Relaxed structures: KNa4I5

Films of KNa4I5 with (100) faces were cut to different thicknesses. Each has the bulk's composition, and bare surfaces. Indices refer to the conventional cell of the ordered crystal (Immm). On the cubic axes of the simpler crystal in which Na and K aren't told apart, (100) is of the type {110}. The in-plane lattice was held at the bulk's, and all atoms relaxed.

KNa4I5 (Immm), relaxed in r2SCAN+D3(BJ)-ATM:
{"group": "Immm", "cell": {"a": 4.591, "b": 6.594, "c": 23.142}, "sites": [["I", "2d", 0, 0.5, 0], ["I", "4j", 0, 0.5, 0.1988], ["I", "4j", 0, 0.5, 0.3902], ["K", "2a", 0, 0, 0], ["Na", "4i", 0, 0, 0.2045], ["Na", "4i", 0, 0, 0.3981]]}

The (100) surface of KNa4I5 (Immm), 4.6 Å film, relaxed in HSE06:
20
Lattice="23.4423 0 0 0 6.6923 0 0 0 15.2949" pbc="T T F"
I 11.721 0 6.267
I 2.319 0 6.436
I 7.083 0 6.418
I 16.359 0 6.418
I 21.123 0 6.436
K 11.721 3.346 6.384
Na 2.283 3.346 7.001
Na 21.16 3.346 7.001
Na 7.02 3.346 7.061
Na 16.422 3.346 7.061
Na 4.701 0 8.234
Na 18.741 0 8.234
Na 9.439 0 8.294
Na 14.004 0 8.294
K 0 0 8.911
I 4.638 3.346 8.877
I 9.402 3.346 8.859
I 14.04 3.346 8.859
I 18.804 3.346 8.877
I 0 3.346 9.028

The (100) surface of KNa4I5 (Immm), 4.6 Å film, relaxed in PBEsol:
20
Lattice="23.1038 0 0 0 6.5819 0 0 0 15.2949" pbc="T T F"
I 11.552 0 6.337
I 2.286 0 6.393
I 6.998 0 6.438
I 16.106 0 6.438
I 20.818 0 6.393
K 11.552 3.291 6.448
Na 2.255 3.291 6.92
Na 20.848 3.291 6.92
Na 6.931 3.291 7.044
Na 16.173 3.291 7.044
Na 4.621 0 8.251
Na 18.483 0 8.251
Na 9.296 0 8.375
Na 13.807 0 8.375
K 0 0 8.847
I 4.554 3.291 8.857
I 9.266 3.291 8.902
I 13.838 3.291 8.902
I 18.55 3.291 8.857
I 0 3.291 8.958

The (100) surface of KNa4I5 (Immm), 4.6 Å film, relaxed in r2SCAN:
20
Lattice="23.3395 0 0 0 6.6545 0 0 0 15.2949" pbc="T T F"
I 11.67 0 6.312
I 2.313 0 6.416
I 7.057 0 6.429
I 16.282 0 6.429
I 21.027 0 6.416
K 11.67 3.327 6.391
Na 2.278 3.327 6.946
Na 21.061 3.327 6.946
Na 6.995 3.327 7.036
Na 16.345 3.327 7.036
Na 4.675 0 8.259
Na 9.392 0 8.349
Na 13.948 0 8.349
Na 18.665 0 8.259
K 0 0 8.903
I 4.613 3.327 8.866
I 9.357 3.327 8.879
I 13.982 3.327 8.879
I 18.727 3.327 8.866
I 0 3.327 8.983

The (100) surface of KNa4I5 (Immm), 4.6 Å film, relaxed in r2SCAN+D3(BJ)-ATM:
20
Lattice="23.1426 0 0 0 6.5941 0 0 0 15.2949" pbc="T T F"
I 11.571 0 6.043
K 11.571 3.297 6.115
I 6.914 0 6.328
I 16.228 0 6.328
I 2.255 0 6.637
I 20.887 0 6.637
Na 6.874 3.297 6.926
Na 16.268 3.297 6.926
Na 2.234 3.297 7.165
Na 20.909 3.297 7.165
Na 9.338 0 8.13
Na 13.805 0 8.13
Na 4.697 0 8.369
Na 18.445 0 8.369
I 9.316 3.297 8.658
I 13.827 3.297 8.658
I 4.657 3.297 8.967
I 18.486 3.297 8.967
K 0 0 9.18
I 0 3.297 9.252

The (100) surface of KNa4I5 (Immm), 6.9 Å film, relaxed in HSE06:
30
Lattice="23.4423 0 0 0 6.6923 0 0 0 17.5899" pbc="T T F"
K 11.721 3.346 6.282
I 2.525 0 6.412
I 20.917 0 6.412
I 7.069 0 6.531
I 11.721 0 6.509
I 16.374 0 6.531
Na 2.393 3.346 6.702
Na 21.049 3.346 6.702
Na 7.027 3.346 6.785
Na 16.415 3.346 6.785
K 0 0 8.795
Na 4.764 0 8.795
Na 9.394 0 8.795
Na 14.048 0 8.795
Na 18.678 0 8.795
I 0 3.346 8.795
I 4.663 3.346 8.795
I 9.326 3.346 8.795
I 14.117 3.346 8.795
I 18.779 3.346 8.795
Na 7.027 3.346 10.805
Na 16.415 3.346 10.805
Na 2.393 3.346 10.888
Na 21.049 3.346 10.888
I 7.069 0 11.059
I 11.721 0 11.081
I 16.374 0 11.059
I 2.525 0 11.178
I 20.917 0 11.178
K 11.721 3.346 11.308

The (100) surface of KNa4I5 (Immm), 6.9 Å film, relaxed in PBEsol:
30
Lattice="23.1038 0 0 0 6.5819 0 0 0 17.5899" pbc="T T F"
K 11.552 3.291 6.295
I 2.488 0 6.439
I 20.616 0 6.439
I 11.552 0 6.536
I 6.97 0 6.552
I 16.134 0 6.552
Na 2.354 3.291 6.702
Na 20.75 3.291 6.702
Na 6.934 3.291 6.789
Na 16.17 3.291 6.789
K 0 0 8.795
Na 4.693 0 8.795
Na 9.266 0 8.795
Na 13.838 0 8.795
Na 18.411 0 8.795
I 0 3.291 8.795
I 4.597 3.291 8.795
I 9.221 3.291 8.795
I 13.882 3.291 8.795
I 18.507 3.291 8.795
Na 6.934 3.291 10.801
Na 16.17 3.291 10.801
Na 2.354 3.291 10.888
Na 20.75 3.291 10.888
I 6.97 0 11.037
I 16.134 0 11.037
I 11.552 0 11.054
I 2.488 0 11.151
I 20.616 0 11.151
K 11.552 3.291 11.295

The (100) surface of KNa4I5 (Immm), 6.9 Å film, relaxed in r2SCAN:
30
Lattice="23.3395 0 0 0 6.6545 0 0 0 17.5899" pbc="T T F"
K 11.67 3.327 6.265
I 2.509 0 6.416
I 20.831 0 6.416
I 7.039 0 6.533
I 11.67 0 6.519
I 16.3 0 6.533
Na 2.38 3.327 6.696
Na 20.96 3.327 6.696
Na 7.003 3.327 6.779
Na 16.337 3.327 6.779
K 0 0 8.795
Na 4.74 0 8.795
Na 9.359 0 8.795
Na 13.98 0 8.795
Na 18.599 0 8.795
I 0 3.327 8.795
I 4.646 3.327 8.795
I 9.303 3.327 8.795
I 14.036 3.327 8.795
I 18.693 3.327 8.795
Na 7.003 3.327 10.81
Na 16.337 3.327 10.81
Na 2.38 3.327 10.894
Na 20.96 3.327 10.894
I 7.039 0 11.057
I 11.67 0 11.071
I 16.3 0 11.057
I 2.509 0 11.174
I 20.831 0 11.174
K 11.67 3.327 11.325

The (100) surface of KNa4I5 (Immm), 6.9 Å film, relaxed in r2SCAN+D3(BJ)-ATM:
30
Lattice="23.1426 0 0 0 6.5941 0 0 0 17.5899" pbc="T T F"
K 11.571 3.297 6.248
I 2.485 0 6.413
I 20.658 0 6.413
I 6.981 0 6.533
I 11.571 0 6.523
I 16.162 0 6.533
Na 2.358 3.297 6.689
Na 20.785 3.297 6.689
Na 6.947 3.297 6.779
Na 16.195 3.297 6.779
K 0 0 8.795
Na 4.698 0 8.795
Na 9.282 0 8.795
Na 13.86 0 8.795
Na 18.445 0 8.795
I 0 3.297 8.795
I 4.606 3.297 8.795
I 9.237 3.297 8.795
I 13.905 3.297 8.795
I 18.537 3.297 8.795
Na 6.947 3.297 10.811
Na 16.195 3.297 10.811
Na 2.358 3.297 10.901
Na 20.785 3.297 10.901
I 6.981 0 11.057
I 11.571 0 11.067
I 16.162 0 11.057
I 2.485 0 11.177
I 20.658 0 11.177
K 11.571 3.297 11.342

The (100) surface of KNa4I5 (Immm), 9.2 Å film, relaxed in HSE06:
40
Lattice="23.4423 0 0 0 6.6923 0 0 0 19.8848" pbc="T T F"
I 2.56 0 6.262
I 20.882 0 6.262
K 11.721 3.346 6.412
I 7.064 0 6.469
I 11.721 0 6.516
I 16.379 0 6.469
Na 2.405 3.346 6.764
Na 21.037 3.346 6.764
Na 6.958 3.346 6.871
Na 16.484 3.346 6.871
K 0 0 8.512
Na 4.702 0 8.539
Na 18.74 0 8.539
Na 9.346 0 8.582
Na 14.096 0 8.582
I 0 3.346 8.732
I 9.257 3.346 8.846
I 14.186 3.346 8.846
I 4.648 3.346 8.857
I 18.795 3.346 8.857
I 2.465 0 11.039
I 7.074 0 11.028
I 16.369 0 11.028
I 20.978 0 11.039
I 11.721 0 11.152
Na 2.375 3.346 11.303
Na 7.019 3.346 11.346
Na 16.423 3.346 11.346
Na 21.068 3.346 11.303
K 11.721 3.346 11.372
Na 4.763 0 13.013
Na 18.679 0 13.013
Na 9.316 0 13.121
Na 14.126 0 13.121
I 0 3.346 13.368
I 4.657 3.346 13.415
I 18.785 3.346 13.415
K 0 0 13.473
I 9.161 3.346 13.623
I 14.281 3.346 13.623

The (100) surface of KNa4I5 (Immm), 9.2 Å film, relaxed in PBEsol:
40
Lattice="23.1038 0 0 0 6.5819 0 0 0 19.8848" pbc="T T F"
I 2.525 0 6.315
I 20.579 0 6.315
I 6.96 0 6.506
I 11.552 0 6.534
I 16.144 0 6.506
K 11.552 3.291 6.45
Na 2.369 3.291 6.799
Na 20.735 3.291 6.799
Na 6.856 3.291 6.88
Na 16.248 3.291 6.88
K 0 0 8.539
Na 4.642 0 8.593
Na 9.229 0 8.614
Na 13.874 0 8.614
Na 18.462 0 8.593
I 0 3.291 8.8
I 4.586 3.291 8.9
I 9.136 3.291 8.865
I 13.968 3.291 8.865
I 18.518 3.291 8.9
I 2.416 0 11.02
I 6.966 0 10.985
I 16.137 0 10.985
I 20.688 0 11.02
I 11.552 0 11.085
Na 2.322 3.291 11.271
Na 6.91 3.291 11.292
K 11.552 3.291 11.346
Na 16.194 3.291 11.292
Na 20.781 3.291 11.271
Na 4.696 0 13.005
Na 18.408 0 13.005
Na 9.183 0 13.086
Na 13.921 0 13.086
K 0 0 13.434
I 0 3.291 13.351
I 4.592 3.291 13.379
I 18.512 3.291 13.379
I 9.027 3.291 13.57
I 14.076 3.291 13.57

The (100) surface of KNa4I5 (Immm), 9.2 Å film, relaxed in r2SCAN:
40
Lattice="23.3395 0 0 0 6.6545 0 0 0 19.8848" pbc="T T F"
I 2.544 0 6.286
I 20.796 0 6.286
K 11.67 3.327 6.394
I 7.035 0 6.483
I 11.67 0 6.533
I 16.304 0 6.483
Na 2.392 3.327 6.766
Na 20.948 3.327 6.766
Na 6.93 3.327 6.856
Na 16.409 3.327 6.856
K 0 0 8.543
Na 4.687 0 8.577
Na 9.315 0 8.615
Na 14.025 0 8.615
Na 18.653 0 8.577
I 0 3.327 8.763
I 9.224 3.327 8.847
I 14.116 3.327 8.847
I 4.634 3.327 8.869
I 18.705 3.327 8.869
I 2.446 0 11.037
I 7.036 0 11.016
I 16.304 0 11.016
I 20.893 0 11.037
I 11.67 0 11.121
Na 2.355 3.327 11.27
Na 6.983 3.327 11.308
K 11.67 3.327 11.341
Na 16.357 3.327 11.308
Na 20.985 3.327 11.27
Na 4.739 0 13.028
Na 18.6 0 13.028
Na 9.278 0 13.119
Na 14.062 0 13.119
I 0 3.327 13.352
I 4.635 3.327 13.402
I 18.705 3.327 13.402
K 0 0 13.491
I 9.126 3.327 13.599
I 14.213 3.327 13.599

The (100) surface of KNa4I5 (Immm), 9.2 Å film, relaxed in r2SCAN+D3(BJ)-ATM:
40
Lattice="23.1426 0 0 0 6.5941 0 0 0 19.8848" pbc="T T F"
I 2.525 0 6.291
I 20.617 0 6.291
K 11.571 3.297 6.397
I 6.981 0 6.492
I 11.571 0 6.548
I 16.161 0 6.492
Na 2.373 3.297 6.77
Na 20.77 3.297 6.77
Na 6.876 3.297 6.857
Na 16.267 3.297 6.857
K 0 0 8.547
Na 4.651 0 8.596
Na 9.241 0 8.639
Na 13.902 0 8.639
Na 18.492 0 8.596
I 0 3.297 8.781
I 4.598 3.297 8.881
I 9.149 3.297 8.861
I 13.993 3.297 8.861
I 18.544 3.297 8.881
I 2.422 0 11.024
I 6.973 0 11.004
I 16.17 0 11.004
I 20.72 0 11.024
I 11.571 0 11.104
Na 2.33 3.297 11.246
Na 20.812 3.297 11.246
Na 6.921 3.297 11.289
K 11.571 3.297 11.338
Na 16.222 3.297 11.289
Na 4.696 0 13.028
Na 18.447 0 13.028
Na 9.198 0 13.115
Na 13.944 0 13.115
I 0 3.297 13.337
I 4.59 3.297 13.393
I 18.552 3.297 13.393
K 0 0 13.487
I 9.046 3.297 13.594
I 14.097 3.297 13.594
